Relaxed structures: NiS

In NiS, every Ni atom was replaced by Mn, Fe, Cd or Pt. Each began in the structure of NiS, and the atoms and the lattice relaxed within its symmetry.

FeS (P63/mmc), spin-polarized, unstable to distortion according to a learned potential, relaxed in PBEsol (VASP):
{"group": "P6_3/mmc", "cell": {"a": 3.287, "c": 5.023}, "sites": [["Fe", "2a", 0, 0, 0], ["S", "2c", "1/3", "2/3", 0.25]]}

PtS (P63/mmc), unstable to distortion according to a learned potential, relaxed in PBEsol (VASP):
{"group": "P6_3/mmc", "cell": {"a": 3.689, "c": 5.493}, "sites": [["Pt", "2a", 0, 0, 0], ["S", "2c", "1/3", "2/3", 0.25]]}

MnS (P63/mmc), held on the lattice of NiS, spin-polarized, relaxed in PBEsol (VASP):
{"group": "P6_3/mmc", "cell": {"a": 3.406, "c": 5.079}, "sites": [["Mn", "2a", 0, 0, 0], ["S", "2c", "1/3", "2/3", 0.25]]}
